Relaxed structures: C28H20N2O2S2

Hydrostatic pressure was applied to C28H20N2O2S2. The atoms and the lattice relaxed at each pressure.

C28H20N2O2S2 (P21/c), relaxed in r2SCAN+D3(BJ):
{"group": "P2_1/c", "cell": {"a": 5.511, "b": 11.327, "c": 17.285, "beta": 101.56}, "sites": [["C", "4e", 0.0409, 0.5363, 0.2484], ["C", "4e", 0.0583, 0.6743, 0.1429], ["C", "4e", 0.1107, 0.0229, 0.0232], ["C", "4e", 0.1192, 0.1448, 0.0118], ["C", "4e", 0.1424, 0.2343, 0.3385], ["C", "4e", 0.1518, 0.576, 0.1879], ["C", "4e", 0.164, 0.095, 0.2345], ["C", "4e", 0.1754, 0.7116, 0.0748], ["C", "4e", 0.2459, 0.5731, 0.5656], ["C", "4e", 0.2528, 0.1951, 0.2775], ["C", "4e", 0.3115, 0.2238, 0.0473], ["C", "4e", 0.3137, 0.7154, 0.8743], ["C", "4e", 0.4117, 0.6083, 0.9019], ["C", "4e", 0.4689, 0.6895, 0.403], ["H", "4e", 0.1155, 0.0402, 0.7825], ["H", "4e", 0.1363, 0.7247, 0.8346], ["H", "4e", 0.1454, 0.645, 0.0281], ["H", "4e", 0.2177, 0.1888, 0.8718], ["H", "4e", 0.2542, 0.0628, 0.1887], ["H", "4e", 0.3123, 0.53, 0.1759], ["H", "4e", 0.3322, 0.5217, 0.889], ["H", "4e", 0.3756, 0.719, 0.0949], ["H", "4e", 0.41, 0.243, 0.2643], ["H", "4e", 0.4273, 0.5977, 0.3887], ["N", "4e", 0.0955, 0.6746, 0.5411], ["O", "4e", 0.4424, 0.5795, 0.6135], ["S", "4e", 0.3061, 0.1234, 0.537]]}

C28H20N2O2S2 (P21/c), relaxed in rVV10:
{"group": "P2_1/c", "cell": {"a": 5.499, "b": 11.364, "c": 17.335, "beta": 101.35}, "sites": [["C", "4e", 0.0416, 0.5345, 0.2495], ["C", "4e", 0.0608, 0.6734, 0.1439], ["C", "4e", 0.1112, 0.0231, 0.023], ["C", "4e", 0.1197, 0.1454, 0.0116], ["C", "4e", 0.1402, 0.2341, 0.3367], ["C", "4e", 0.1536, 0.5742, 0.1886], ["C", "4e", 0.1638, 0.0939, 0.2329], ["C", "4e", 0.1784, 0.7107, 0.0753], ["C", "4e", 0.2485, 0.5726, 0.5653], ["C", "4e", 0.2519, 0.1949, 0.2754], ["C", "4e", 0.3105, 0.7137, 0.8741], ["C", "4e", 0.3129, 0.2245, 0.0473], ["C", "4e", 0.4093, 0.6064, 0.9017], ["C", "4e", 0.4659, 0.6907, 0.403], ["H", "4e", 0.116, 0.0427, 0.7833], ["H", "4e", 0.132, 0.7229, 0.8343], ["H", "4e", 0.1481, 0.6437, 0.0285], ["H", "4e", 0.2156, 0.1883, 0.8698], ["H", "4e", 0.2554, 0.0614, 0.187], ["H", "4e", 0.3145, 0.5275, 0.1761], ["H", "4e", 0.3298, 0.5194, 0.8888], ["H", "4e", 0.3802, 0.718, 0.0952], ["H", "4e", 0.4095, 0.2433, 0.2617], ["H", "4e", 0.4227, 0.5987, 0.3885], ["N", "4e", 0.0973, 0.675, 0.5413], ["O", "4e", 0.4482, 0.5784, 0.6131], ["S", "4e", 0.3059, 0.1217, 0.5368]]}

C28H20N2O2S2 (P21/c), at 0.5 GPa, relaxed in r2SCAN+D3(BJ) (doubtful: two programs disagree under rVV10):
{"group": "P2_1/c", "cell": {"a": 5.427, "b": 11.281, "c": 17.028, "beta": 101.4}, "sites": [["C", "4e", 0.038, 0.5347, 0.2501], ["C", "4e", 0.0641, 0.6738, 0.1442], ["C", "4e", 0.1121, 0.0233, 0.0233], ["C", "4e", 0.1182, 0.1458, 0.0119], ["C", "4e", 0.138, 0.2355, 0.3369], ["C", "4e", 0.1544, 0.5741, 0.1893], ["C", "4e", 0.1684, 0.0951, 0.2327], ["C", "4e", 0.1839, 0.7112, 0.0753], ["C", "4e", 0.2517, 0.5726, 0.5657], ["C", "4e", 0.2534, 0.1968, 0.2756], ["C", "4e", 0.3086, 0.7118, 0.8736], ["C", "4e", 0.3121, 0.2257, 0.0475], ["C", "4e", 0.4113, 0.6047, 0.9011], ["C", "4e", 0.4638, 0.692, 0.4028], ["H", "4e", 0.1099, 0.0432, 0.7841], ["H", "4e", 0.1282, 0.7203, 0.8337], ["H", "4e", 0.1554, 0.6443, 0.028], ["H", "4e", 0.211, 0.1866, 0.8704], ["H", "4e", 0.2632, 0.0627, 0.187], ["H", "4e", 0.316, 0.5267, 0.1772], ["H", "4e", 0.3325, 0.5174, 0.8881], ["H", "4e", 0.3867, 0.7192, 0.0958], ["H", "4e", 0.4114, 0.246, 0.262], ["H", "4e", 0.4187, 0.6, 0.3885], ["N", "4e", 0.1012, 0.6749, 0.5411], ["O", "4e", 0.4516, 0.5786, 0.614], ["S", "4e", 0.3022, 0.1211, 0.5373]]}

C28H20N2O2S2 (P21/c), at 0.5 GPa, relaxed in rVV10 (doubtful: two programs disagree under rVV10):
{"group": "P2_1/c", "cell": {"a": 5.409, "b": 11.357, "c": 17.105, "beta": 101.21}, "sites": [["C", "4e", 0.0392, 0.5328, 0.25], ["C", "4e", 0.067, 0.6735, 0.1449], ["C", "4e", 0.1125, 0.0235, 0.0231], ["C", "4e", 0.1183, 0.146, 0.0117], ["C", "4e", 0.1347, 0.2358, 0.3349], ["C", "4e", 0.1565, 0.5728, 0.1891], ["C", "4e", 0.1677, 0.0935, 0.2318], ["C", "4e", 0.1877, 0.7114, 0.0758], ["C", "4e", 0.2514, 0.1963, 0.2735], ["C", "4e", 0.2544, 0.5717, 0.5656], ["C", "4e", 0.306, 0.7103, 0.8736], ["C", "4e", 0.3127, 0.2259, 0.0475], ["C", "4e", 0.4092, 0.6036, 0.9015], ["C", "4e", 0.4615, 0.6931, 0.4025], ["H", "4e", 0.1104, 0.0459, 0.7832], ["H", "4e", 0.124, 0.7186, 0.8336], ["H", "4e", 0.1597, 0.6444, 0.0283], ["H", "4e", 0.2074, 0.1855, 0.8676], ["H", "4e", 0.2641, 0.0603, 0.1863], ["H", "4e", 0.3183, 0.525, 0.1762], ["H", "4e", 0.3301, 0.5163, 0.8887], ["H", "4e", 0.3924, 0.7197, 0.0963], ["H", "4e", 0.4097, 0.2457, 0.2591], ["H", "4e", 0.4149, 0.6013, 0.3879], ["N", "4e", 0.1034, 0.6748, 0.5413], ["O", "4e", 0.4575, 0.5766, 0.6138], ["S", "4e", 0.3013, 0.1204, 0.5368]]}

C28H20N2O2S2 (P21/c), at 1 GPa, relaxed in r2SCAN+D3(BJ):
{"group": "P2_1/c", "cell": {"a": 5.405, "b": 11.139, "c": 16.83, "beta": 101.34}, "sites": [["C", "4e", 0.0366, 0.5341, 0.2543], ["C", "4e", 0.0644, 0.6709, 0.1452], ["C", "4e", 0.1129, 0.0234, 0.0234], ["C", "4e", 0.1187, 0.1475, 0.0125], ["C", "4e", 0.1407, 0.2335, 0.3375], ["C", "4e", 0.156, 0.5721, 0.1929], ["C", "4e", 0.1733, 0.0952, 0.2304], ["C", "4e", 0.1844, 0.7071, 0.075], ["C", "4e", 0.2534, 0.5741, 0.5655], ["C", "4e", 0.2588, 0.1965, 0.2754], ["C", "4e", 0.3038, 0.7095, 0.8726], ["C", "4e", 0.314, 0.2279, 0.0484], ["C", "4e", 0.4082, 0.6007, 0.8992], ["C", "4e", 0.4596, 0.6933, 0.4024], ["H", "4e", 0.109, 0.0431, 0.7903], ["H", "4e", 0.1216, 0.7183, 0.8328], ["H", "4e", 0.1527, 0.6391, 0.0274], ["H", "4e", 0.2145, 0.1892, 0.873], ["H", "4e", 0.271, 0.0636, 0.1844], ["H", "4e", 0.3208, 0.5243, 0.1826], ["H", "4e", 0.3294, 0.5124, 0.8856], ["H", "4e", 0.3883, 0.7142, 0.0951], ["H", "4e", 0.4133, 0.6, 0.389], ["H", "4e", 0.4192, 0.2467, 0.2633], ["N", "4e", 0.1025, 0.6775, 0.5403], ["O", "4e", 0.4543, 0.5804, 0.6141], ["S", "4e", 0.3029, 0.1169, 0.5395]]}

C28H20N2O2S2 (P21/c), at 1 GPa, relaxed in rVV10:
{"group": "P2_1/c", "cell": {"a": 5.409, "b": 11.188, "c": 16.902, "beta": 101.22}, "sites": [["C", "4e", 0.036, 0.5324, 0.2548], ["C", "4e", 0.0657, 0.67, 0.1458], ["C", "4e", 0.1133, 0.0234, 0.0232], ["C", "4e", 0.1192, 0.1478, 0.0124], ["C", "4e", 0.1393, 0.2333, 0.3363], ["C", "4e", 0.1563, 0.5704, 0.1933], ["C", "4e", 0.1743, 0.094, 0.2295], ["C", "4e", 0.1863, 0.7061, 0.0753], ["C", "4e", 0.2555, 0.5738, 0.5651], ["C", "4e", 0.2584, 0.1962, 0.2741], ["C", "4e", 0.3015, 0.7084, 0.8721], ["C", "4e", 0.3153, 0.2282, 0.0485], ["C", "4e", 0.4056, 0.5997, 0.8989], ["C", "4e", 0.4574, 0.6941, 0.402], ["H", "4e", 0.1077, 0.0454, 0.7906], ["H", "4e", 0.1189, 0.7174, 0.8321], ["H", "4e", 0.1544, 0.6378, 0.0276], ["H", "4e", 0.2129, 0.1888, 0.8714], ["H", "4e", 0.2732, 0.062, 0.1837], ["H", "4e", 0.3212, 0.522, 0.1826], ["H", "4e", 0.3264, 0.5112, 0.8854], ["H", "4e", 0.3914, 0.7131, 0.0954], ["H", "4e", 0.4105, 0.6007, 0.3883], ["H", "4e", 0.4189, 0.2468, 0.2616], ["N", "4e", 0.104, 0.6781, 0.5402], ["O", "4e", 0.4594, 0.5794, 0.6135], ["S", "4e", 0.3036, 0.1157, 0.5392]]}

C28H20N2O2S2 (P21/c), at 1.5 GPa, relaxed in r2SCAN+D3(BJ):
{"group": "P2_1/c", "cell": {"a": 5.366, "b": 11.078, "c": 16.641, "beta": 101.28}, "sites": [["C", "4e", 0.0336, 0.5342, 0.2569], ["C", "4e", 0.0668, 0.6702, 0.1463], ["C", "4e", 0.1138, 0.0236, 0.0234], ["C", "4e", 0.1182, 0.1484, 0.0127], ["C", "4e", 0.1398, 0.234, 0.3369], ["C", "4e", 0.1568, 0.5712, 0.1953], ["C", "4e", 0.1781, 0.0963, 0.2285], ["C", "4e", 0.1884, 0.7058, 0.0754], ["C", "4e", 0.2566, 0.5743, 0.5656], ["C", "4e", 0.2612, 0.1982, 0.2744], ["C", "4e", 0.3002, 0.7067, 0.8723], ["C", "4e", 0.3144, 0.2296, 0.0487], ["C", "4e", 0.4084, 0.5976, 0.8981], ["C", "4e", 0.4556, 0.6952, 0.4027], ["H", "4e", 0.1043, 0.0434, 0.7937], ["H", "4e", 0.1156, 0.7153, 0.8328], ["H", "4e", 0.1564, 0.6371, 0.0274], ["H", "4e", 0.2125, 0.1886, 0.8733], ["H", "4e", 0.2792, 0.0651, 0.1827], ["H", "4e", 0.323, 0.5225, 0.1858], ["H", "4e", 0.3306, 0.5086, 0.884], ["H", "4e", 0.3937, 0.7129, 0.0956], ["H", "4e", 0.4068, 0.6014, 0.39], ["H", "4e", 0.4226, 0.2495, 0.2629], ["N", "4e", 0.1058, 0.6784, 0.5401], ["O", "4e", 0.4592, 0.5802, 0.6145], ["S", "4e", 0.2997, 0.1144, 0.5407]]}

C28H20N2O2S2 (P21/c), at 1.5 GPa, relaxed in rVV10:
{"group": "P2_1/c", "cell": {"a": 5.368, "b": 11.135, "c": 16.74, "beta": 101.14}, "sites": [["C", "4e", 0.033, 0.5327, 0.2571], ["C", "4e", 0.068, 0.6696, 0.1469], ["C", "4e", 0.1141, 0.0237, 0.0232], ["C", "4e", 0.1185, 0.1487, 0.0126], ["C", "4e", 0.1381, 0.2341, 0.3356], ["C", "4e", 0.1573, 0.5699, 0.1955], ["C", "4e", 0.1788, 0.0953, 0.2279], ["C", "4e", 0.1903, 0.7051, 0.0758], ["C", "4e", 0.2585, 0.5738, 0.5651], ["C", "4e", 0.2607, 0.198, 0.2732], ["C", "4e", 0.2984, 0.7058, 0.8719], ["C", "4e", 0.3156, 0.2297, 0.0487], ["C", "4e", 0.4062, 0.5967, 0.898], ["C", "4e", 0.4538, 0.6959, 0.4023], ["H", "4e", 0.1029, 0.0455, 0.7935], ["H", "4e", 0.1133, 0.7143, 0.8322], ["H", "4e", 0.1581, 0.6362, 0.0278], ["H", "4e", 0.2106, 0.1879, 0.8716], ["H", "4e", 0.2814, 0.0635, 0.1823], ["H", "4e", 0.3235, 0.5206, 0.1856], ["H", "4e", 0.328, 0.5075, 0.8841], ["H", "4e", 0.3969, 0.7122, 0.0958], ["H", "4e", 0.4042, 0.6021, 0.3892], ["H", "4e", 0.4224, 0.2496, 0.2613], ["N", "4e", 0.1071, 0.6788, 0.5401], ["O", "4e", 0.4639, 0.5789, 0.6139], ["S", "4e", 0.3002, 0.1134, 0.5403]]}

C28H20N2O2S2 (P21/c), at 2 GPa, relaxed in r2SCAN+D3(BJ):
{"group": "P2_1/c", "cell": {"a": 5.333, "b": 11.025, "c": 16.478, "beta": 101.22}, "sites": [["C", "4e", 0.0302, 0.5343, 0.2591], ["C", "4e", 0.0692, 0.6697, 0.1474], ["C", "4e", 0.1145, 0.0239, 0.0234], ["C", "4e", 0.1172, 0.1494, 0.0129], ["C", "4e", 0.1383, 0.2347, 0.3364], ["C", "4e", 0.1575, 0.5705, 0.1974], ["C", "4e", 0.1827, 0.0976, 0.2271], ["C", "4e", 0.1927, 0.7047, 0.0758], ["C", "4e", 0.2597, 0.5742, 0.5655], ["C", "4e", 0.263, 0.2001, 0.2737], ["C", "4e", 0.2982, 0.704, 0.8721], ["C", "4e", 0.3141, 0.2312, 0.0488], ["C", "4e", 0.4097, 0.5946, 0.8974], ["C", "4e", 0.4531, 0.697, 0.4029], ["H", "4e", 0.099, 0.0436, 0.7966], ["H", "4e", 0.1116, 0.7121, 0.8328], ["H", "4e", 0.1612, 0.6355, 0.0275], ["H", "4e", 0.2096, 0.1878, 0.8736], ["H", "4e", 0.287, 0.0667, 0.1814], ["H", "4e", 0.3248, 0.5209, 0.1887], ["H", "4e", 0.3327, 0.505, 0.883], ["H", "4e", 0.3991, 0.712, 0.0962], ["H", "4e", 0.4018, 0.603, 0.3907], ["H", "4e", 0.425, 0.2476, 0.7627], ["N", "4e", 0.1092, 0.6791, 0.5399], ["O", "4e", 0.4637, 0.5796, 0.6148], ["S", "4e", 0.2959, 0.1122, 0.5417]]}

C28H20N2O2S2 (P21/c), at 2 GPa, relaxed in rVV10:
{"group": "P2_1/c", "cell": {"a": 5.331, "b": 11.083, "c": 16.614, "beta": 101.08}, "sites": [["C", "4e", 0.0302, 0.5325, 0.2588], ["C", "4e", 0.0698, 0.6688, 0.1476], ["C", "4e", 0.1148, 0.0239, 0.0233], ["C", "4e", 0.1182, 0.1495, 0.0129], ["C", "4e", 0.1374, 0.2343, 0.3354], ["C", "4e", 0.1577, 0.5688, 0.197], ["C", "4e", 0.1828, 0.0963, 0.2268], ["C", "4e", 0.1935, 0.7038, 0.0759], ["C", "4e", 0.2609, 0.574, 0.5652], ["C", "4e", 0.2627, 0.1994, 0.2726], ["C", "4e", 0.2954, 0.7034, 0.8716], ["C", "4e", 0.3161, 0.231, 0.049], ["C", "4e", 0.4061, 0.594, 0.8974], ["C", "4e", 0.4507, 0.6975, 0.4022], ["H", "4e", 0.0986, 0.0459, 0.7957], ["H", "4e", 0.1085, 0.7115, 0.832], ["H", "4e", 0.161, 0.6345, 0.0276], ["H", "4e", 0.2089, 0.1876, 0.872], ["H", "4e", 0.2879, 0.065, 0.1812], ["H", "4e", 0.3249, 0.5186, 0.1877], ["H", "4e", 0.3286, 0.5043, 0.8834], ["H", "4e", 0.399, 0.6034, 0.3894], ["H", "4e", 0.4013, 0.711, 0.096], ["H", "4e", 0.4251, 0.248, 0.7611], ["N", "4e", 0.1096, 0.6796, 0.5398], ["O", "4e", 0.4676, 0.5787, 0.6144], ["S", "4e", 0.2979, 0.1116, 0.5411]]}
